Relaxed structures: NaLaTi2O6

Hydrostatic pressure was applied to NaLaTi2O6. The atoms and the lattice relaxed at each pressure.

NaLaTi2O6 (P4/mmm), at 2.5 GPa, relaxed in r2SCAN (VASP):
{"group": "P4/mmm", "cell": {"a": 3.85, "c": 7.796}, "sites": [["La", "1b", 0, 0, 0.5], ["Na", "1a", 0, 0, 0], ["O", "1c", 0.5, 0.5, 0], ["O", "1d", 0.5, 0.5, 0.5], ["O", "4i", 0, 0.5, 0.2659], ["Ti", "2h", 0.5, 0.5, 0.2398]]}

NaLaTi2O6 (P4/mmm), at 2.5 GPa, relaxed in PBEsol (Quantum ESPRESSO):
{"group": "P4/mmm", "cell": {"a": 3.835, "c": 7.764}, "sites": [["La", "1b", 0, 0, 0.5], ["Na", "1a", 0, 0, 0], ["O", "1c", 0.5, 0.5, 0], ["O", "1d", 0.5, 0.5, 0.5], ["O", "4i", 0, 0.5, 0.2674], ["Ti", "2h", 0.5, 0.5, 0.2408]]}

NaLaTi2O6 (P4/mmm), at 5 GPa, relaxed in r2SCAN (VASP):
{"group": "P4/mmm", "cell": {"a": 3.834, "c": 7.769}, "sites": [["La", "1b", 0, 0, 0.5], ["Na", "1a", 0, 0, 0], ["O", "1c", 0.5, 0.5, 0], ["O", "1d", 0.5, 0.5, 0.5], ["O", "4i", 0, 0.5, 0.2657], ["Ti", "2h", 0.5, 0.5, 0.2397]]}

NaLaTi2O6 (P4/mmm), at 5 GPa, relaxed in PBEsol (Quantum ESPRESSO):
{"group": "P4/mmm", "cell": {"a": 3.819, "c": 7.736}, "sites": [["La", "1b", 0, 0, 0.5], ["Na", "1a", 0, 0, 0], ["O", "1c", 0.5, 0.5, 0], ["O", "1d", 0.5, 0.5, 0.5], ["O", "4i", 0, 0.5, 0.2671], ["Ti", "2h", 0.5, 0.5, 0.2406]]}

NaLaTi2O6 (P4/mmm), at 7.5 GPa, relaxed in r2SCAN (VASP):
{"group": "P4/mmm", "cell": {"a": 3.819, "c": 7.741}, "sites": [["La", "1b", 0, 0, 0.5], ["Na", "1a", 0, 0, 0], ["O", "1c", 0.5, 0.5, 0], ["O", "1d", 0.5, 0.5, 0.5], ["O", "4i", 0, 0.5, 0.2654], ["Ti", "2h", 0.5, 0.5, 0.2395]]}

NaLaTi2O6 (P4/mmm), at 7.5 GPa, relaxed in PBEsol (Quantum ESPRESSO):
{"group": "P4/mmm", "cell": {"a": 3.804, "c": 7.709}, "sites": [["La", "1b", 0, 0, 0.5], ["Na", "1a", 0, 0, 0], ["O", "1c", 0.5, 0.5, 0], ["O", "1d", 0.5, 0.5, 0.5], ["O", "4i", 0, 0.5, 0.2668], ["Ti", "2h", 0.5, 0.5, 0.2404]]}

NaLaTi2O6 (P4/mmm), at 10 GPa, relaxed in r2SCAN (VASP):
{"group": "P4/mmm", "cell": {"a": 3.805, "c": 7.715}, "sites": [["La", "1b", 0, 0, 0.5], ["Na", "1a", 0, 0, 0], ["O", "1c", 0.5, 0.5, 0], ["O", "1d", 0.5, 0.5, 0.5], ["O", "4i", 0, 0.5, 0.2652], ["Ti", "2h", 0.5, 0.5, 0.2394]]}

NaLaTi2O6 (P4/mmm), at 10 GPa, relaxed in PBEsol (Quantum ESPRESSO):
{"group": "P4/mmm", "cell": {"a": 3.789, "c": 7.683}, "sites": [["La", "1b", 0, 0, 0.5], ["Na", "1a", 0, 0, 0], ["O", "1c", 0.5, 0.5, 0], ["O", "1d", 0.5, 0.5, 0.5], ["O", "4i", 0, 0.5, 0.2666], ["Ti", "2h", 0.5, 0.5, 0.2403]]}
